Relaxed structures: BiSb5Se6Te3

One point defect at a time was put into BiSb5Se6Te3: Se vacancy (site 4 of 6); Sb-on-Te antisite (next to 2 Bi and 4 Sb); Bi interstitial. The perfect cell has 30 atoms. Its lattice was held, and the atoms relaxed.

A neutral Se vacancy (site 4 of 6) in BiSb5Se6Te3 (P1), 30-atom cell, relaxed in r2SCAN+D3(BJ):
29
Lattice="0 -8.2564 -0.0007 -9.9501 -2.0642 -0.0338 -1.2496 -2.065 -10.6711" pbc="T T T"
Te -11.133 -8.246 -10.684
Se -7.552 -10.282 -9.936
Se -7.561 -6.179 -9.904
Bi -3.256 -8.241 -9.233
Bi -3.151 -4.104 -9.197
Sb -8.974 -8.2 -8.558
Sb -8.814 -4.134 -8.566
Se -4.612 -10.277 -7.73
Se -4.542 -6.169 -7.749
Te -0.859 -8.247 -7.102
Te -10.761 -6.177 -7.118
Se -7.181 -4.16 -6.326
Sb -2.693 -6.204 -5.695
Sb -2.851 -2.032 -5.678
Sb -8.29 -6.382 -5.126
Sb -8.587 -10.343 -4.956
Se -4.076 -8.281 -4.355
Se -4.107 -4.112 -4.299
Te -10.33 -8.205 -3.579
Te -10.268 -4.17 -3.628
Se -6.689 -6.211 -2.893
Se -6.727 -2.07 -2.844
Sb -2.165 -8.332 -2.221
Sb -2.432 -4.16 -2.131
Sb -7.961 -8.261 -1.495
Sb -8.041 -4.113 -1.492
Se -3.694 -6.163 -0.869
Se -3.637 -2.026 -0.868
Te -9.923 -10.3 -0.05

A neutral Se vacancy (site 4 of 6) in BiSb5Se6Te3 (P1), 30-atom cell, relaxed in rVV10:
29
Lattice="0.0017 -8.4733 -0.0001 -9.8399 -2.1164 -0.0811 -1.2853 -2.1182 -10.9403" pbc="T T T"
Te -11.03 -8.452 -10.99
Se -7.404 -10.545 -10.215
Se -7.402 -6.348 -10.206
Bi -3.301 -8.469 -9.47
Bi -3.234 -4.216 -9.424
Sb -8.819 -8.446 -8.883
Sb -8.735 -4.254 -8.803
Se -4.646 -6.351 -7.955
Se -4.679 -10.55 -7.945
Te -0.872 -8.46 -7.277
Te -10.679 -6.34 -7.344
Se -7.017 -4.251 -6.517
Sb -2.804 -6.378 -5.835
Sb -2.85 -2.093 -5.849
Sb -8.167 -6.518 -5.266
Sb -8.403 -10.589 -5.139
Se -4.151 -8.485 -4.475
Se -4.183 -4.225 -4.41
Te -10.155 -4.258 -3.759
Te -10.23 -8.421 -3.707
Se -6.526 -6.363 -3.003
Se -6.549 -2.105 -2.97
Sb -2.252 -8.53 -2.266
Sb -2.469 -4.261 -2.213
Sb -7.85 -8.482 -1.577
Sb -7.873 -4.217 -1.58
Se -3.749 -6.346 -0.881
Se -3.712 -2.086 -0.869
Te -9.814 -10.575 -0.093

A neutral Sb-on-Te antisite (next to 2 Bi and 4 Sb) in BiSb5Se6Te3 (P1), 30-atom cell, relaxed in r2SCAN+D3(BJ):
30
Lattice="0 -8.2564 -0.0007 -9.9501 -2.0642 -0.0338 -1.2496 -2.065 -10.6711" pbc="T T T"
Te -11.149 -12.355 -10.696
Se -7.516 -10.338 -9.971
Se -7.567 -6.193 -9.907
Bi -3.057 -4.222 -9.309
Bi -3.247 -8.276 -9.222
Sb -9.118 -8.255 -8.632
Sb -8.732 -4.166 -8.638
Se -4.503 -6.193 -7.767
Se -4.624 -10.318 -7.712
Te -0.87 -8.273 -7.097
Te -10.755 -6.173 -7.121
Se -7.036 -4.134 -6.361
Se -7.038 -8.196 -6.249
Sb -2.611 -6.24 -5.756
Sb -2.941 -2.077 -5.664
Sb -8.318 -6.203 -5.047
Sb -8.378 -10.219 -4.95
Se -4.057 -8.252 -4.297
Se -4.14 -4.093 -4.285
Te -10.316 -8.238 -3.584
Te -10.354 -4.119 -3.6
Se -6.666 -1.988 -2.874
Se -6.71 -6.157 -2.793
Sb -2.214 -8.273 -2.22
Sb -2.416 -4.101 -2.144
Sb -7.98 -8.286 -1.502
Sb -8.258 -4.22 -1.452
Se -3.724 -6.157 -0.874
Se -3.686 -2.081 -0.856
Sb -9.915 -6.243 -0.07

A neutral Sb-on-Te antisite (next to 2 Bi and 4 Sb) in BiSb5Se6Te3 (P1), 30-atom cell, relaxed in rVV10:
30
Lattice="0.0017 -8.4733 -0.0001 -9.8399 -2.1164 -0.0811 -1.2853 -2.1182 -10.9403" pbc="T T T"
Te -11.076 -12.678 -11.014
Se -7.377 -10.583 -10.249
Se -7.414 -6.348 -10.216
Bi -3.292 -8.485 -9.463
Bi -3.128 -4.326 -9.544
Sb -8.932 -8.493 -8.917
Sb -8.665 -4.276 -8.885
Se -4.601 -6.353 -7.974
Se -4.675 -10.591 -7.944
Te -0.873 -8.469 -7.271
Te -10.678 -6.329 -7.345
Se -6.916 -4.23 -6.566
Se -6.906 -8.421 -6.478
Sb -2.716 -6.4 -5.872
Sb -2.93 -2.141 -5.836
Sb -8.223 -6.374 -5.219
Sb -8.261 -10.516 -5.134
Se -4.144 -8.458 -4.41
Se -4.201 -4.212 -4.405
Te -10.23 -8.452 -3.706
Te -10.264 -4.215 -3.714
Se -6.501 -2.051 -2.991
Se -6.538 -6.324 -2.932
Sb -2.305 -8.492 -2.26
Sb -2.447 -4.217 -2.192
Sb -7.844 -8.494 -1.592
Sb -8.067 -4.323 -1.534
Se -3.789 -6.324 -0.854
Se -3.76 -2.126 -0.859
Sb -9.78 -6.385 -0.108

A neutral Bi interstitial in BiSb5Se6Te3 (P1), 30-atom cell, relaxed in r2SCAN+D3(BJ):
31
Lattice="0 -8.2564 -0.0007 -9.9501 -2.0642 -0.0338 -1.2496 -2.065 -10.6711" pbc="T T T"
Se -7.295 -9.405 -10.455
Se -7.639 -6.23 -9.694
Bi -6.392 -3.41 -9.35
Bi -3.037 -8.224 -9.188
Bi -2.895 -4.157 -9.238
Sb -8.911 -8.311 -8.491
Sb -9.037 -4.257 -8.434
Se -4.472 -6.204 -7.803
Se -4.327 -10.318 -7.658
Te -0.834 -8.355 -6.95
Te -0.866 -4.29 -6.953
Se -7.001 -8.328 -6.392
Se -7.04 -4.248 -6.305
Sb -2.787 -6.203 -5.669
Sb -2.653 -2.032 -5.518
Sb -8.303 -10.393 -4.995
Sb -8.268 -6.303 -5.027
Se -4.008 -8.375 -4.194
Se -4.044 -4.272 -4.235
Te -10.234 -8.361 -3.666
Te -10.114 -4.184 -3.582
Se -6.593 -6.264 -2.952
Se -6.569 -2.096 -2.799
Sb -2.135 -4.249 -2.274
Sb -2.119 -8.299 -2.228
Sb -7.923 -8.205 -1.628
Sb -7.98 -4.089 -1.51
Se -3.396 -6.199 -0.934
Se -3.469 -2.213 -0.95
Te -9.818 -6.236 -0.06
Te -9.771 -2.073 -0.045

A neutral Bi interstitial in BiSb5Se6Te3 (P1), 30-atom cell, relaxed in rVV10:
31
Lattice="0.0017 -8.4733 -0.0001 -9.8399 -2.1164 -0.0811 -1.2853 -2.1182 -10.9403" pbc="T T T"
Se -7.18 -9.863 -10.653
Se -7.509 -6.433 -10.151
Bi -3.087 -8.417 -9.492
Bi -2.909 -4.261 -9.499
Bi -6.329 -3.73 -9.415
Sb -8.737 -8.53 -8.732
Sb -9.147 -4.387 -8.688
Se -4.536 -6.357 -8.039
Se -4.341 -10.523 -7.927
Te -10.637 -10.645 -7.252
Te -0.913 -4.443 -7.084
Se -6.853 -8.51 -6.603
Se -6.914 -4.328 -6.422
Sb -2.891 -6.356 -5.808
Sb -2.713 -2.115 -5.645
Sb -8.149 -10.67 -5.158
Sb -8.185 -6.468 -5.148
Se -4.09 -4.32 -4.367
Se -4.121 -8.595 -4.331
Te -10.15 -8.554 -3.795
Te -10.062 -4.232 -3.742
Se -6.425 -6.396 -3.032
Se -6.389 -2.143 -2.918
Sb -2.257 -8.471 -2.289
Sb -2.102 -4.335 -2.321
Sb -7.769 -8.457 -1.697
Sb -7.776 -4.243 -1.604
Se -3.493 -6.273 -0.954
Se -3.475 -2.191 -0.98
Te -9.678 -6.38 -0.132
Te -9.672 -2.104 -0.138
